Relaxed structures: Sc3InN

In Sc3InN, one In atom in 7 was replaced by Ga, Cd or Sn. All runs used one cell of 35 atoms, in which the atoms and the lattice relaxed.

Ga substituting for In in Sc3InN (Pm-3m), 1 in 7, relaxed in r2SCAN:
{"group": "R-3", "cell": {"a": 16.622, "c": 7.695}, "sites": [["Ga", "3a", 0, 0, 0], ["In", "18f", 0.0477, 0.2383, 0.6658], ["N", "3b", 0, 0, 0.5], ["N", "18f", 0.0475, 0.2377, 0.1664], ["Sc", "9e", 0, 0.5, 0], ["Sc", "18f", 0.0234, 0.1178, 0.3305], ["Sc", "18f", 0.0236, 0.6187, 0.3343], ["Sc", "18f", 0.0705, 0.8586, 0.0004]]}

Ga substituting for In in Sc3InN (Pm-3m), 1 in 7, relaxed in PBEsol:
{"group": "R-3", "cell": {"a": 16.479, "c": 7.629}, "sites": [["Ga", "3a", 0, 0, 0], ["In", "18f", 0.0477, 0.2383, 0.6658], ["N", "3b", 0, 0, 0.5], ["N", "18f", 0.0475, 0.2377, 0.1664], ["Sc", "9e", 0, 0.5, 0], ["Sc", "18f", 0.0234, 0.1179, 0.3306], ["Sc", "18f", 0.0236, 0.6187, 0.3343], ["Sc", "18f", 0.0705, 0.8586, 0.0004]]}

Ga substituting for In in Sc3InN (Pm-3m), 1 in 7, relaxed in HSE06:
{"group": "R-3", "cell": {"a": 16.603, "c": 7.686}, "sites": [["Ga", "3a", 0, 0, 0], ["In", "18f", 0.0477, 0.2383, 0.6659], ["N", "3b", 0, 0, 0.5], ["N", "18f", 0.0475, 0.2376, 0.1664], ["Sc", "9e", 0, 0.5, 0], ["Sc", "18f", 0.0234, 0.1179, 0.3306], ["Sc", "18f", 0.0236, 0.6187, 0.3342], ["Sc", "18f", 0.0706, 0.8585, 0.0004]]}

Cd substituting for In in Sc3InN (Pm-3m), 1 in 7, relaxed in r2SCAN:
{"group": "R-3", "cell": {"a": 16.666, "c": 7.715}, "sites": [["Cd", "3a", 0, 0, 0], ["In", "18f", 0.0476, 0.2381, 0.6665], ["N", "3b", 0, 0, 0.5], ["N", "18f", 0.0476, 0.2381, 0.1666], ["Sc", "9e", 0, 0.5, 0], ["Sc", "18f", 0.0237, 0.1187, 0.3326], ["Sc", "18f", 0.0238, 0.6189, 0.3336], ["Sc", "18f", 0.0712, 0.8576, 0.0001]]}

Cd substituting for In in Sc3InN (Pm-3m), 1 in 7, relaxed in PBEsol:
{"group": "R-3", "cell": {"a": 16.521, "c": 7.648}, "sites": [["Cd", "3a", 0, 0, 0], ["In", "18f", 0.0476, 0.2381, 0.6664], ["N", "3b", 0, 0, 0.5], ["N", "18f", 0.0476, 0.238, 0.1666], ["Sc", "9e", 0, 0.5, 0], ["Sc", "18f", 0.0237, 0.1188, 0.3326], ["Sc", "18f", 0.0238, 0.6189, 0.3336], ["Sc", "18f", 0.0712, 0.8576, 0.0001]]}

Cd substituting for In in Sc3InN (Pm-3m), 1 in 7, relaxed in HSE06:
{"group": "R-3", "cell": {"a": 16.646, "c": 7.707}, "sites": [["Cd", "3a", 0, 0, 0], ["In", "18f", 0.0476, 0.2381, 0.6665], ["N", "3b", 0, 0, 0.5], ["N", "18f", 0.0476, 0.2381, 0.1666], ["Sc", "9e", 0, 0.5, 0], ["Sc", "18f", 0.0237, 0.1188, 0.3327], ["Sc", "18f", 0.0238, 0.6189, 0.3336], ["Sc", "18f", 0.0712, 0.8576, 0]]}

Sn substituting for In in Sc3InN (Pm-3m), 1 in 7, relaxed in r2SCAN:
{"group": "R-3", "cell": {"a": 16.661, "c": 7.713}, "sites": [["In", "18f", 0.0476, 0.2382, 0.6666], ["N", "3b", 0, 0, 0.5], ["N", "18f", 0.0476, 0.238, 0.1666], ["Sc", "9e", 0, 0.5, 0], ["Sc", "18f", 0.0238, 0.6191, 0.3333], ["Sc", "18f", 0.0238, 0.1191, 0.3336], ["Sc", "18f", 0.0715, 0.857, 0.0001], ["Sn", "3a", 0, 0, 0]]}

Sn substituting for In in Sc3InN (Pm-3m), 1 in 7, relaxed in PBEsol:
{"group": "R-3", "cell": {"a": 16.515, "c": 7.645}, "sites": [["In", "18f", 0.0476, 0.2382, 0.6666], ["N", "3b", 0, 0, 0.5], ["N", "18f", 0.0476, 0.2381, 0.1667], ["Sc", "9e", 0, 0.5, 0], ["Sc", "18f", 0.0238, 0.6191, 0.3333], ["Sc", "18f", 0.0238, 0.1191, 0.3335], ["Sc", "18f", 0.0714, 0.857, 0.0001], ["Sn", "3a", 0, 0, 0]]}

Sn substituting for In in Sc3InN (Pm-3m), 1 in 7, relaxed in r2SCAN+SOC:
{"group": "R-3", "cell": {"a": 16.659, "c": 7.712}, "sites": [["In", "18f", 0.0476, 0.2382, 0.6666], ["N", "3b", 0, 0, 0.5], ["N", "18f", 0.0476, 0.238, 0.1666], ["Sc", "9e", 0, 0.5, 0], ["Sc", "18f", 0.0238, 0.6191, 0.3333], ["Sc", "18f", 0.0238, 0.1191, 0.3336], ["Sc", "18f", 0.0715, 0.857, 0.0001], ["Sn", "3a", 0, 0, 0]]}

Sn substituting for In in Sc3InN (Pm-3m), 1 in 7, relaxed in HSE06:
{"group": "R-3", "cell": {"a": 16.637, "c": 7.702}, "sites": [["In", "18f", 0.0476, 0.2381, 0.6666], ["N", "3b", 0, 0, 0.5], ["N", "18f", 0.0476, 0.238, 0.1666], ["Sc", "9e", 0, 0.5, 0], ["Sc", "18f", 0.0238, 0.6191, 0.3333], ["Sc", "18f", 0.0238, 0.1191, 0.3335], ["Sc", "18f", 0.0714, 0.857, 0.0001], ["Sn", "3a", 0, 0, 0]]}
